Relaxed structures: Nb2CrCo3

The amount of Zn in Nb2CrCo3 was varied, by putting it in place of one Cr atom in cells of 36 and 24 atoms. In each cell the atoms and the lattice relaxed.

Zn substituting for Cr in Nb2CrCo3 (P63/mmc), 16.7% Zn, relaxed in r2SCAN (VASP):
{"group": "P-31m", "cell": {"a": 8.349, "c": 7.571}, "sites": [["Co", "6k", 0, 0.1716, 0.741], ["Co", "12l", 0.1631, 0.4972, 0.752], ["Cr", "1b", 0, 0, 0.5], ["Cr", "2c", "1/3", "2/3", 0], ["Cr", "2d", "1/3", "2/3", 0.5], ["Nb", "6k", 0, 0.333, 0.0678], ["Nb", "6k", 0, 0.3352, 0.4387], ["Zn", "1a", 0, 0, 0]]}

Zn substituting for Cr in Nb2CrCo3 (P63/mmc), 16.7% Zn, relaxed in PBEsol (VASP):
{"group": "P-31m", "cell": {"a": 8.29, "c": 7.567}, "sites": [["Co", "6k", 0, 0.1716, 0.7417], ["Co", "12l", 0.163, 0.497, 0.7517], ["Cr", "1b", 0, 0, 0.5], ["Cr", "2c", "1/3", "2/3", 0], ["Cr", "2d", "1/3", "2/3", 0.5], ["Nb", "6k", 0, 0.3332, 0.0665], ["Nb", "6k", 0, 0.3351, 0.4387], ["Zn", "1a", 0, 0, 0]]}

Zn substituting for Cr in Nb2CrCo3 (P63/mmc), 25% Zn, relaxed in r2SCAN (VASP):
{"group": "P-3m1", "cell": {"a": 4.821, "c": 15.165}, "sites": [["Co", "6i", 0.1704, 0.3408, 0.8711], ["Co", "6i", 0.1705, 0.341, 0.3763], ["Cr", "1b", 0, 0, 0.5], ["Cr", "2c", 0, 0, 0.2503], ["Nb", "2d", "1/3", "2/3", 0.0354], ["Nb", "2d", "1/3", "2/3", 0.22], ["Nb", "2d", "1/3", "2/3", 0.5336], ["Nb", "2d", "1/3", "2/3", 0.7197], ["Zn", "1a", 0, 0, 0]]}

Zn substituting for Cr in Nb2CrCo3 (P63/mmc), 25% Zn, relaxed in PBEsol (VASP):
{"group": "P-3m1", "cell": {"a": 4.789, "c": 15.138}, "sites": [["Co", "6i", 0.1705, 0.3411, 0.376], ["Co", "6i", 0.1707, 0.3413, 0.8717], ["Cr", "1b", 0, 0, 0.5], ["Cr", "2c", 0, 0, 0.25], ["Nb", "2d", "1/3", "2/3", 0.0353], ["Nb", "2d", "1/3", "2/3", 0.2201], ["Nb", "2d", "1/3", "2/3", 0.5331], ["Nb", "2d", "1/3", "2/3", 0.7201], ["Zn", "1a", 0, 0, 0]]}
